Relaxed structures: Mn3Ge

Biaxial strain was applied to Mn3Ge in the (111) plane. Positive strain is tensile. The atoms and the rest of the lattice relaxed, so that the only stress is the imposed one.

Mn3Ge (Pm-3m), spin-polarized, relaxed in r2SCAN (VASP):
{"group": "Pm-3m", "cell": {"a": 3.785}, "sites": [["Ge", "1a", 0, 0, 0], ["Mn", "3c", 0, 0.5, 0.5]]}

Mn3Ge (Pm-3m), spin-polarized, relaxed in GAM (VASP):
{"group": "Pm-3m", "cell": {"a": 3.905}, "sites": [["Ge", "1a", 0, 0, 0], ["Mn", "3c", 0, 0.5, 0.5]]}

Mn3Ge (Pm-3m), -0.8% biaxial strain in the (111) plane, spin-polarized, relaxed in r2SCAN (VASP):
{"group": "R-3m", "cell": {"a": 5.309, "c": 6.576}, "sites": [["Ge", "3a", 0, 0, 0], ["Mn", "9e", 0, 0.5, 0]]}

Mn3Ge (Pm-3m), -0.8% biaxial strain in the (111) plane, spin-polarized, relaxed in PBEsol (VASP):
{"group": "R-3m", "cell": {"a": 5.04, "c": 6.255}, "sites": [["Ge", "3a", 0, 0, 0], ["Mn", "9e", 0, 0.5, 0]]}

Mn3Ge (Pm-3m), -0.8% biaxial strain in the (111) plane, spin-polarized, relaxed in GAM (VASP):
{"group": "R-3m", "cell": {"a": 5.477, "c": 6.742}, "sites": [["Ge", "3a", 0, 0, 0], ["Mn", "9e", 0, 0.5, 0]]}

Mn3Ge (Pm-3m), +0.8% biaxial strain in the (111) plane, spin-polarized, relaxed in r2SCAN (VASP):
{"group": "R-3m", "cell": {"a": 5.395, "c": 6.533}, "sites": [["Ge", "3a", 0, 0, 0], ["Mn", "9e", 0, 0.5, 0]]}

Mn3Ge (Pm-3m), +0.8% biaxial strain in the (111) plane, spin-polarized, relaxed in PBEsol (VASP):
{"group": "R-3m", "cell": {"a": 5.121, "c": 6.194}, "sites": [["Ge", "3a", 0, 0, 0], ["Mn", "9e", 0, 0.5, 0]]}

Mn3Ge (Pm-3m), +0.8% biaxial strain in the (111) plane, spin-polarized, relaxed in GAM (VASP):
{"group": "R-3m", "cell": {"a": 5.566, "c": 6.77}, "sites": [["Ge", "3a", 0, 0, 0], ["Mn", "9e", 0, 0.5, 0]]}

Mn3Ge (Pm-3m), +1.6% biaxial strain in the (111) plane, spin-polarized, relaxed in r2SCAN (VASP):
{"group": "R-3m", "cell": {"a": 5.438, "c": 6.512}, "sites": [["Ge", "3a", 0, 0, 0], ["Mn", "9e", 0, 0.5, 0]]}

Mn3Ge (Pm-3m), +1.6% biaxial strain in the (111) plane, spin-polarized, relaxed in PBEsol (VASP):
{"group": "R-3m", "cell": {"a": 5.162, "c": 6.164}, "sites": [["Ge", "3a", 0, 0, 0], ["Mn", "9e", 0, 0.5, 0]]}

Mn3Ge (Pm-3m), +1.6% biaxial strain in the (111) plane, other dimensions held, spin-polarized, relaxed in r2SCAN (VASP):
{"group": "R-3m", "cell": {"a": 5.438, "c": 6.555}, "sites": [["Ge", "3a", 0, 0, 0], ["Mn", "9e", 0, 0.5, 0]]}

Mn3Ge (Pm-3m), +1.6% biaxial strain in the (111) plane, other dimensions held, spin-polarized, relaxed in PBEsol (VASP):
{"group": "R-3m", "cell": {"a": 5.162, "c": 6.222}, "sites": [["Ge", "3a", 0, 0, 0], ["Mn", "9e", 0, 0.5, 0]]}

Mn3Ge (Pm-3m), +1.6% biaxial strain in the (111) plane, other dimensions held, spin-polarized, relaxed in GAM (VASP):
{"group": "R-3m", "cell": {"a": 5.61, "c": 6.762}, "sites": [["Ge", "3a", 0, 0, 0], ["Mn", "9e", 0, 0.5, 0]]}
